Trigonal HfZr2Co3 from first principles

The starting structure is a calculated one from the Alexandria database (agm005798352).

Method
Structure relaxed by PBEsol in a DFT program. Also run on that structure: the hybrid HSE06. Relaxed separately: the machine-learned potential SevenNet-l3i5 and r2SCAN.

Computing times, on virtual CPUs of a shared AMD EPYC server
Method | k-points | One run
PBEsol | 9×9×3 | 3.2 min on 2 CPUs
r2SCAN | 9×9×3 | 42 s on 2 CPUs
HSE06 | 9×9×3 | 65 s on 16 CPUs
HISS | 9×9×3 | 62 s on 16 CPUs
SevenNet-l3i5 | n/a | under 1 s on 1 CPU
PBEsol+DMFT (w2dynamics) | 8×8×4 | not given
One run is the wall time to compute the 12-atom cell from scratch, at fixed geometry with those k-points, plus any analysis of its bands, orbitals and charges, which differs between methods. DMFT's k-points and times are for primitive cells, which can have fewer atoms, and one run covers its bands and all the iterations of its loop.

HSE06 tends to make a metal's bands too wide and its moments too large, so a GGA is often nearer to measurement. The density of states is a broadened average over interpolated bands, and can be 20% or more from the value at the Fermi level itself. The spins were started parallel, and another order may lie lower.

Properties
Property | Method and value
Formation energy (eV/atom) | SevenNet-l3i5 gives −0.339
Spin moment per atom (μB) | HSE06 gives 0.48, r2SCAN gives 0.48
Volume per atom (Å³) | SevenNet-l3i5 gives 16.11
Density of states within 0.4 eV of E_F (states/eV per atom) | HSE06 gives 0.37, r2SCAN gives 0.53

Dynamical mean-field theory (PBEsol+DMFT in w2dynamics; U = 7.3 eV and J = 0.88 eV on Co d) describes the paramagnet at 600 K. Such results depend on U and J. The paramagnet is a Fermi liquid. It has a mass enhancement of 1.6 and no large unscreened d moment.

Stability
At 0 K, r2SCAN finds no imaginary vibration at the zone centre, though SevenNet-l3i5 finds a vibration that is very soft or unstable.

Structure
The crystal is trigonal (P-3m1). Its primitive cell in POSCAR format:
HfZr2Co3
1.0
4.424 0 0
-2.212 3.8313 0
0 0 10.8717
Co Zr Hf
6 4 2
Direct
0 0 0.2471
0 0 0.7529
0.3333 0.6667 0.4136
0.6667 0.3333 0.5864
0.3333 0.6667 0.9167
0.6667 0.3333 0.0833
0 0 0
0 0 0.5
0.3333 0.6667 0.6677
0.6667 0.3333 0.3323
0.3333 0.6667 0.1669
0.6667 0.3333 0.8331